Relaxed structures: CoNi4Al5

In CoNi4Al5 at 2 GPa, every Co atom was replaced by Cu, Ru or Rh. Each began in the structure of CoNi4Al5, and the atoms and the lattice relaxed at 2 GPa within its symmetry.

CoNi4Al5 (P3m1), at 2 GPa, spin-polarized, relaxed in r2SCAN (our DFT code):
{"group": "P3m1", "cell": {"a": 2.694, "c": 19.696}, "sites": [["Al", "1a", 0, 0, 0.1622], ["Al", "1a", 0, 0, 0.7569], ["Al", "1c", "2/3", "1/3", 0.0439], ["Al", "1c", "2/3", "1/3", 0.4471], ["Al", "1c", "2/3", "1/3", 0.6386], ["Co", "1a", 0, 0, 0.9488], ["Ni", "1a", 0, 0, 0.353], ["Ni", "1a", 0, 0, 0.5439], ["Ni", "1c", "2/3", "1/3", 0.2549], ["Ni", "1c", "2/3", "1/3", 0.8507]]}

CoNi4Al5 (P3m1), at 2 GPa, spin-polarized, relaxed in SOGGA (VASP):
{"group": "P3m1", "cell": {"a": 2.688, "c": 19.572}, "sites": [["Al", "1a", 0, 0, 0.1612], ["Al", "1a", 0, 0, 0.7579], ["Al", "1c", "2/3", "1/3", 0.0428], ["Al", "1c", "2/3", "1/3", 0.4469], ["Al", "1c", "2/3", "1/3", 0.6393], ["Co", "1a", 0, 0, 0.9486], ["Ni", "1a", 0, 0, 0.3522], ["Ni", "1a", 0, 0, 0.5441], ["Ni", "1c", "2/3", "1/3", 0.2545], ["Ni", "1c", "2/3", "1/3", 0.8525]]}

CoNi4Al5 (P3m1), at 2 GPa, spin-polarized, relaxed in r2SCAN+rVV10 (our DFT code):
{"group": "P3m1", "cell": {"a": 2.687, "c": 19.666}, "sites": [["Al", "1a", 0, 0, 0.1622], ["Al", "1a", 0, 0, 0.7569], ["Al", "1c", "2/3", "1/3", 0.0438], ["Al", "1c", "2/3", "1/3", 0.4471], ["Al", "1c", "2/3", "1/3", 0.6387], ["Co", "1a", 0, 0, 0.9487], ["Ni", "1a", 0, 0, 0.3529], ["Ni", "1a", 0, 0, 0.5438], ["Ni", "1c", "2/3", "1/3", 0.255], ["Ni", "1c", "2/3", "1/3", 0.8509]]}

CoNi4Al5 (P3m1), at 2 GPa, spin-polarized, relaxed in HSE06 (our DFT code):
{"group": "P3m1", "cell": {"a": 2.726, "c": 19.671}, "sites": [["Al", "1a", 0, 0, 0.1659], ["Al", "1a", 0, 0, 0.7556], ["Al", "1c", "2/3", "1/3", 0.0458], ["Al", "1c", "2/3", "1/3", 0.4474], ["Al", "1c", "2/3", "1/3", 0.6362], ["Co", "1a", 0, 0, 0.9483], ["Ni", "1a", 0, 0, 0.3545], ["Ni", "1a", 0, 0, 0.543], ["Ni", "1c", "2/3", "1/3", 0.2565], ["Ni", "1c", "2/3", "1/3", 0.8468]]}

CuNi4Al5 (P3m1), at 2 GPa, relaxed in r2SCAN (our DFT code):
{"group": "P3m1", "cell": {"a": 2.703, "c": 19.761}, "sites": [["Al", "1a", 0, 0, 0.1645], ["Al", "1a", 0, 0, 0.7553], ["Al", "1c", "2/3", "1/3", 0.0477], ["Al", "1c", "2/3", "1/3", 0.4473], ["Al", "1c", "2/3", "1/3", 0.6378], ["Cu", "1a", 0, 0, 0.9467], ["Ni", "1a", 0, 0, 0.3538], ["Ni", "1a", 0, 0, 0.5435], ["Ni", "1c", "2/3", "1/3", 0.2562], ["Ni", "1c", "2/3", "1/3", 0.8472]]}

CuNi4Al5 (P3m1), at 2 GPa, relaxed in PBEsol (our DFT code):
{"group": "P3m1", "cell": {"a": 2.705, "c": 19.73}, "sites": [["Al", "1a", 0, 0, 0.1648], ["Al", "1a", 0, 0, 0.7557], ["Al", "1c", "2/3", "1/3", 0.0473], ["Al", "1c", "2/3", "1/3", 0.4472], ["Al", "1c", "2/3", "1/3", 0.6375], ["Cu", "1a", 0, 0, 0.9464], ["Ni", "1a", 0, 0, 0.3537], ["Ni", "1a", 0, 0, 0.5433], ["Ni", "1c", "2/3", "1/3", 0.2565], ["Ni", "1c", "2/3", "1/3", 0.8476]]}

CuNi4Al5 (P3m1), at 2 GPa, relaxed in SOGGA (VASP):
{"group": "P3m1", "cell": {"a": 2.696, "c": 19.747}, "sites": [["Al", "1a", 0, 0, 0.1646], ["Al", "1a", 0, 0, 0.7555], ["Al", "1c", "2/3", "1/3", 0.0474], ["Al", "1c", "2/3", "1/3", 0.4472], ["Al", "1c", "2/3", "1/3", 0.6377], ["Cu", "1a", 0, 0, 0.9463], ["Ni", "1a", 0, 0, 0.3535], ["Ni", "1a", 0, 0, 0.5433], ["Ni", "1c", "2/3", "1/3", 0.2567], ["Ni", "1c", "2/3", "1/3", 0.8477]]}

CuNi4Al5 (P3m1), at 2 GPa, relaxed in r2SCAN+rVV10 (our DFT code):
{"group": "P3m1", "cell": {"a": 2.696, "c": 19.73}, "sites": [["Al", "1a", 0, 0, 0.1645], ["Al", "1a", 0, 0, 0.7554], ["Al", "1c", "2/3", "1/3", 0.0476], ["Al", "1c", "2/3", "1/3", 0.4473], ["Al", "1c", "2/3", "1/3", 0.6378], ["Cu", "1a", 0, 0, 0.9466], ["Ni", "1a", 0, 0, 0.3536], ["Ni", "1a", 0, 0, 0.5435], ["Ni", "1c", "2/3", "1/3", 0.2563], ["Ni", "1c", "2/3", "1/3", 0.8474]]}

CuNi4Al5 (P3m1), at 2 GPa, relaxed in HSE06 (our DFT code):
{"group": "P3m1", "cell": {"a": 2.73, "c": 19.667}, "sites": [["Al", "1a", 0, 0, 0.1676], ["Al", "1a", 0, 0, 0.7554], ["Al", "1c", "2/3", "1/3", 0.0483], ["Al", "1c", "2/3", "1/3", 0.447], ["Al", "1c", "2/3", "1/3", 0.6358], ["Cu", "1a", 0, 0, 0.946], ["Ni", "1a", 0, 0, 0.3556], ["Ni", "1a", 0, 0, 0.5426], ["Ni", "1c", "2/3", "1/3", 0.2567], ["Ni", "1c", "2/3", "1/3", 0.845]]}

RuNi4Al5 (P3m1), at 2 GPa, relaxed in r2SCAN (our DFT code):
{"group": "P3m1", "cell": {"a": 2.724, "c": 19.763}, "sites": [["Al", "1a", 0, 0, 0.1659], ["Al", "1a", 0, 0, 0.7529], ["Al", "1c", "2/3", "1/3", 0.0496], ["Al", "1c", "2/3", "1/3", 0.4468], ["Al", "1c", "2/3", "1/3", 0.6362], ["Ni", "1a", 0, 0, 0.3539], ["Ni", "1a", 0, 0, 0.5427], ["Ni", "1c", "2/3", "1/3", 0.257], ["Ni", "1c", "2/3", "1/3", 0.8459], ["Ru", "1a", 0, 0, 0.949]]}

RuNi4Al5 (P3m1), at 2 GPa, relaxed in PBEsol (our DFT code):
{"group": "P3m1", "cell": {"a": 2.723, "c": 19.744}, "sites": [["Al", "1a", 0, 0, 0.1662], ["Al", "1a", 0, 0, 0.7531], ["Al", "1c", "2/3", "1/3", 0.0495], ["Al", "1c", "2/3", "1/3", 0.4467], ["Al", "1c", "2/3", "1/3", 0.6359], ["Ni", "1a", 0, 0, 0.3538], ["Ni", "1a", 0, 0, 0.5424], ["Ni", "1c", "2/3", "1/3", 0.2573], ["Ni", "1c", "2/3", "1/3", 0.8463], ["Ru", "1a", 0, 0, 0.9487]]}

RuNi4Al5 (P3m1), at 2 GPa, relaxed in SOGGA (VASP):
{"group": "P3m1", "cell": {"a": 2.714, "c": 19.761}, "sites": [["Al", "1a", 0, 0, 0.1659], ["Al", "1a", 0, 0, 0.753], ["Al", "1c", "2/3", "1/3", 0.0495], ["Al", "1c", "2/3", "1/3", 0.4468], ["Al", "1c", "2/3", "1/3", 0.6362], ["Ni", "1a", 0, 0, 0.3536], ["Ni", "1a", 0, 0, 0.5425], ["Ni", "1c", "2/3", "1/3", 0.2574], ["Ni", "1c", "2/3", "1/3", 0.8466], ["Ru", "1a", 0, 0, 0.9485]]}

RuNi4Al5 (P3m1), at 2 GPa, relaxed in r2SCAN+rVV10 (our DFT code):
{"group": "P3m1", "cell": {"a": 2.717, "c": 19.735}, "sites": [["Al", "1a", 0, 0, 0.166], ["Al", "1a", 0, 0, 0.7529], ["Al", "1c", "2/3", "1/3", 0.0497], ["Al", "1c", "2/3", "1/3", 0.4468], ["Al", "1c", "2/3", "1/3", 0.6362], ["Ni", "1a", 0, 0, 0.3538], ["Ni", "1a", 0, 0, 0.5426], ["Ni", "1c", "2/3", "1/3", 0.2572], ["Ni", "1c", "2/3", "1/3", 0.846], ["Ru", "1a", 0, 0, 0.9489]]}

RuNi4Al5 (P3m1), at 2 GPa, relaxed in HSE06 (our DFT code):
{"group": "P3m1", "cell": {"a": 2.741, "c": 19.617}, "sites": [["Al", "1a", 0, 0, 0.167], ["Al", "1a", 0, 0, 0.7542], ["Al", "1c", "2/3", "1/3", 0.0484], ["Al", "1c", "2/3", "1/3", 0.4465], ["Al", "1c", "2/3", "1/3", 0.6349], ["Ni", "1a", 0, 0, 0.3551], ["Ni", "1a", 0, 0, 0.5422], ["Ni", "1c", "2/3", "1/3", 0.2565], ["Ni", "1c", "2/3", "1/3", 0.8458], ["Ru", "1a", 0, 0, 0.9495]]}

RhNi4Al5 (P3m1), at 2 GPa, relaxed in r2SCAN (our DFT code):
{"group": "P3m1", "cell": {"a": 2.73, "c": 19.717}, "sites": [["Al", "1a", 0, 0, 0.1653], ["Al", "1a", 0, 0, 0.7535], ["Al", "1c", "2/3", "1/3", 0.0494], ["Al", "1c", "2/3", "1/3", 0.4465], ["Al", "1c", "2/3", "1/3", 0.6362], ["Ni", "1a", 0, 0, 0.3534], ["Ni", "1a", 0, 0, 0.5425], ["Ni", "1c", "2/3", "1/3", 0.2565], ["Ni", "1c", "2/3", "1/3", 0.8449], ["Rh", "1a", 0, 0, 0.9518]]}

RhNi4Al5 (P3m1), at 2 GPa, relaxed in PBEsol (our DFT code):
{"group": "P3m1", "cell": {"a": 2.729, "c": 19.686}, "sites": [["Al", "1a", 0, 0, 0.1655], ["Al", "1a", 0, 0, 0.7538], ["Al", "1c", "2/3", "1/3", 0.0491], ["Al", "1c", "2/3", "1/3", 0.4464], ["Al", "1c", "2/3", "1/3", 0.636], ["Ni", "1a", 0, 0, 0.3533], ["Ni", "1a", 0, 0, 0.5423], ["Ni", "1c", "2/3", "1/3", 0.2567], ["Ni", "1c", "2/3", "1/3", 0.8454], ["Rh", "1a", 0, 0, 0.9515]]}

RhNi4Al5 (P3m1), at 2 GPa, relaxed in SOGGA (VASP):
{"group": "P3m1", "cell": {"a": 2.72, "c": 19.706}, "sites": [["Al", "1a", 0, 0, 0.1652], ["Al", "1a", 0, 0, 0.7537], ["Al", "1c", "2/3", "1/3", 0.0491], ["Al", "1c", "2/3", "1/3", 0.4465], ["Al", "1c", "2/3", "1/3", 0.6363], ["Ni", "1a", 0, 0, 0.3531], ["Ni", "1a", 0, 0, 0.5424], ["Ni", "1c", "2/3", "1/3", 0.2568], ["Ni", "1c", "2/3", "1/3", 0.8458], ["Rh", "1a", 0, 0, 0.9512]]}

RhNi4Al5 (P3m1), at 2 GPa, relaxed in r2SCAN+rVV10 (our DFT code):
{"group": "P3m1", "cell": {"a": 2.722, "c": 19.689}, "sites": [["Al", "1a", 0, 0, 0.1653], ["Al", "1a", 0, 0, 0.7535], ["Al", "1c", "2/3", "1/3", 0.0494], ["Al", "1c", "2/3", "1/3", 0.4465], ["Al", "1c", "2/3", "1/3", 0.6363], ["Ni", "1a", 0, 0, 0.3533], ["Ni", "1a", 0, 0, 0.5425], ["Ni", "1c", "2/3", "1/3", 0.2566], ["Ni", "1c", "2/3", "1/3", 0.8451], ["Rh", "1a", 0, 0, 0.9516]]}

RhNi4Al5 (P3m1), at 2 GPa, relaxed in HSE06 (our DFT code):
{"group": "P3m1", "cell": {"a": 2.753, "c": 19.536}, "sites": [["Al", "1a", 0, 0, 0.1667], ["Al", "1a", 0, 0, 0.7548], ["Al", "1c", "2/3", "1/3", 0.0478], ["Al", "1c", "2/3", "1/3", 0.4461], ["Al", "1c", "2/3", "1/3", 0.6349], ["Ni", "1a", 0, 0, 0.3548], ["Ni", "1a", 0, 0, 0.542], ["Ni", "1c", "2/3", "1/3", 0.2561], ["Ni", "1c", "2/3", "1/3", 0.8443], ["Rh", "1a", 0, 0, 0.9525]]}
